Relaxed structures: W

The outermost plane of W on both faces of a (110) film of W was replaced by Mo, In or Ta. The film has 4 atoms in its cell. They relaxed, at the in-plane lattice that an earlier step gave it.

A (110) film of W, about 9 Å thick, relaxed in PBEsol (VASP):
4
Lattice="2.7298 0 0 -0.9099 2.5737 0 0 0 19.6932" pbc="T T F"
W 0.91 1.287 6.566
W 0 0 8.726
W 0.91 1.287 10.967
W 0 0 13.127

A (110) film of W, about 9 Å thick, with Mo for the outermost W, relaxed in PBEsol (VASP):
4
Lattice="2.7298 0 0 -0.9099 2.5737 0 0 0 19.5574" pbc="T T F"
Mo 0.91 1.287 6.525
W 0 0 8.657
W 0.91 1.287 10.9
Mo 0 0 13.033

A (110) film of W, about 9 Å thick, with In for the outermost W, relaxed in PBEsol (VASP):
4
Lattice="2.7298 0 0 -0.9099 2.5737 0 0 0 19.5574" pbc="T T F"
In 0.91 1.287 6.117
W 0 0 8.692
W 0.91 1.287 10.866
In 0 0 13.44

A (110) film of W, about 9 Å thick, with Ta for the outermost W, relaxed in PBEsol (VASP):
4
Lattice="2.7298 0 0 -0.9099 2.5737 0 0 0 19.5574" pbc="T T F"
Ta 0.91 1.287 6.413
W 0 0 8.667
W 0.91 1.287 10.891
Ta 0 0 13.144
